Relaxed structures: BaCa6Mg2

One point defect at a time was put into BaCa6Mg2: Mg vacancy; Ca vacancy (site 3 of 3); Xe interstitial. The perfect cell has 36 atoms. Its lattice was held, and the atoms relaxed.

BaCa6Mg2 (P4/mmm), relaxed in r2SCAN:
{"group": "P4/mmm", "cell": {"a": 5.418, "c": 13.036}, "sites": [["Ba", "1a", 0, 0, 0], ["Ca", "1b", 0, 0, 0.5], ["Ca", "1d", 0.5, 0.5, 0.5], ["Ca", "4i", 0, 0.5, 0.2772], ["Mg", "2h", 0.5, 0.5, 0.1134]]}

BaCa6Mg2 (P4/mmm), relaxed in PBEsol:
{"group": "P4/mmm", "cell": {"a": 5.308, "c": 12.827}, "sites": [["Ba", "1a", 0, 0, 0], ["Ca", "1b", 0, 0, 0.5], ["Ca", "1d", 0.5, 0.5, 0.5], ["Ca", "4i", 0, 0.5, 0.2782], ["Mg", "2h", 0.5, 0.5, 0.114]]}

A neutral Mg vacancy in BaCa6Mg2 (P4/mmm), 36-atom cell, relaxed in r2SCAN:
{"group": "I4mm", "cell": {"a": 10.835, "c": 26.071}, "sites": [["Ba", "8c", 0.2437, 0.2437, 0.749], ["Ca", "2a", 0, 0, 0.4994], ["Ca", "2a", 0, 0, 0.9997], ["Ca", "4b", 0, 0.5, 0.4997], ["Ca", "8c", 0.25, 0.25, 0.9994], ["Ca", "8d", 0, 0.2468, 0.1136], ["Ca", "8d", 0, 0.249, 0.387], ["Ca", "8d", 0, 0.2508, 0.8877], ["Ca", "8d", 0, 0.2513, 0.6107], ["Mg", "2a", 0, 0, 0.2062], ["Mg", "2a", 0, 0, 0.6919], ["Mg", "2a", 0, 0, 0.806], ["Mg", "4b", 0, 0.5, 0.1936], ["Mg", "4b", 0, 0.5, 0.3067]]}

A neutral Mg vacancy in BaCa6Mg2 (P4/mmm), 36-atom cell, relaxed in PBEsol:
{"group": "I4mm", "cell": {"a": 10.616, "c": 25.655}, "sites": [["Ba", "8c", 0.2427, 0.2427, 0.7489], ["Ca", "2a", 0, 0, 0.4987], ["Ca", "2a", 0, 0, 0], ["Ca", "4b", 0, 0.5, 0.4995], ["Ca", "8c", 0.25, 0.25, 0.9993], ["Ca", "8d", 0, 0.2458, 0.114], ["Ca", "8d", 0, 0.2478, 0.3861], ["Ca", "8d", 0, 0.2509, 0.8883], ["Ca", "8d", 0, 0.2514, 0.61], ["Mg", "2a", 0, 0, 0.212], ["Mg", "2a", 0, 0, 0.6913], ["Mg", "2a", 0, 0, 0.8065], ["Mg", "4b", 0, 0.5, 0.193], ["Mg", "4b", 0, 0.5, 0.3065]]}

A neutral Ca vacancy (site 3 of 3) in BaCa6Mg2 (P4/mmm), 36-atom cell, relaxed in r2SCAN:
{"group": "Imm2", "cell": {"a": 10.835, "b": 10.835, "c": 26.071}, "sites": [["Ba", "4c", 0.2484, 0.5, 0.7477], ["Ba", "4c", 0.2489, 0, 0.7517], ["Ca", "2a", 0, 0, 0.1085], ["Ca", "2a", 0, 0, 0.6136], ["Ca", "2a", 0, 0, 0.8884], ["Ca", "2b", 0, 0.5, 0.1128], ["Ca", "2b", 0, 0.5, 0.388], ["Ca", "2b", 0, 0.5, 0.6111], ["Ca", "2b", 0, 0.5, 0.8906], ["Ca", "4c", 0.2486, 0.5, 0.4979], ["Ca", "4c", 0.2494, 0.5, 0.0028], ["Ca", "4d", 0, 0.2499, 0.5014], ["Ca", "4d", 0, 0.251, 0.9985], ["Ca", "8e", 0.2415, 0.238, 0.3884], ["Ca", "8e", 0.2494, 0.2505, 0.6111], ["Mg", "4d", 0, 0.2441, 0.1917], ["Mg", "4d", 0, 0.2506, 0.6947], ["Mg", "4d", 0, 0.2537, 0.3044], ["Mg", "4d", 0, 0.2544, 0.8091]]}

A neutral Ca vacancy (site 3 of 3) in BaCa6Mg2 (P4/mmm), 36-atom cell, relaxed in PBEsol:
{"group": "Imm2", "cell": {"a": 10.616, "b": 10.616, "c": 25.655}, "sites": [["Ba", "4c", 0.2434, 0.5, 0.7466], ["Ba", "4c", 0.2484, 0.5, 0.252], ["Ca", "2a", 0, 0, 0.109], ["Ca", "2a", 0, 0, 0.6124], ["Ca", "2a", 0, 0, 0.8887], ["Ca", "2b", 0, 0.5, 0.1127], ["Ca", "2b", 0, 0.5, 0.3856], ["Ca", "2b", 0, 0.5, 0.6097], ["Ca", "2b", 0, 0.5, 0.8909], ["Ca", "4c", 0.2477, 0.5, 0.4976], ["Ca", "4c", 0.248, 0.5, 0.0028], ["Ca", "4d", 0, 0.2488, 0.4998], ["Ca", "4d", 0, 0.2497, 0.9989], ["Ca", "8e", 0.2444, 0.2377, 0.3892], ["Ca", "8e", 0.2499, 0.2505, 0.6105], ["Mg", "4d", 0, 0.2294, 0.3079], ["Mg", "4d", 0, 0.2455, 0.1934], ["Mg", "4d", 0, 0.2494, 0.6938], ["Mg", "4d", 0, 0.2526, 0.8087]]}

A neutral Xe interstitial in BaCa6Mg2 (P4/mmm), 36-atom cell, relaxed in r2SCAN:
{"group": "I4mm", "cell": {"a": 10.835, "c": 26.071}, "sites": [["Ba", "2a", 0, 0, 0.0015], ["Ba", "2a", 0, 0, 0.5153], ["Ba", "4b", 0, 0.5, 0.0021], ["Ca", "2a", 0, 0, 0.2475], ["Ca", "2a", 0, 0, 0.7471], ["Ca", "4b", 0, 0.5, 0.2463], ["Ca", "8c", 0.2491, 0.2491, 0.251], ["Ca", "8d", 0, 0.2367, 0.8612], ["Ca", "8d", 0, 0.248, 0.1383], ["Ca", "8d", 0, 0.2517, 0.6393], ["Ca", "8d", 0, 0.2949, 0.3609], ["Mg", "8c", 0.2482, 0.2482, 0.5567], ["Mg", "8c", 0.2498, 0.2498, 0.4432], ["Xe", "2a", 0, 0, 0.3813]]}

A neutral Xe interstitial in BaCa6Mg2 (P4/mmm), 36-atom cell, relaxed in PBEsol:
{"group": "I4mm", "cell": {"a": 10.616, "c": 25.655}, "sites": [["Ba", "2a", 0, 0, 0.0013], ["Ba", "2a", 0, 0, 0.5184], ["Ba", "4b", 0, 0.5, 0.0017], ["Ca", "2a", 0, 0, 0.2502], ["Ca", "2a", 0, 0, 0.747], ["Ca", "4b", 0, 0.5, 0.2456], ["Ca", "8c", 0.2499, 0.2499, 0.251], ["Ca", "8d", 0, 0.2365, 0.8614], ["Ca", "8d", 0, 0.2472, 0.1391], ["Ca", "8d", 0, 0.2524, 0.6396], ["Ca", "8d", 0, 0.2939, 0.3588], ["Mg", "8c", 0.2458, 0.2458, 0.4423], ["Mg", "8c", 0.2495, 0.2495, 0.5566], ["Xe", "2a", 0, 0, 0.3853]]}
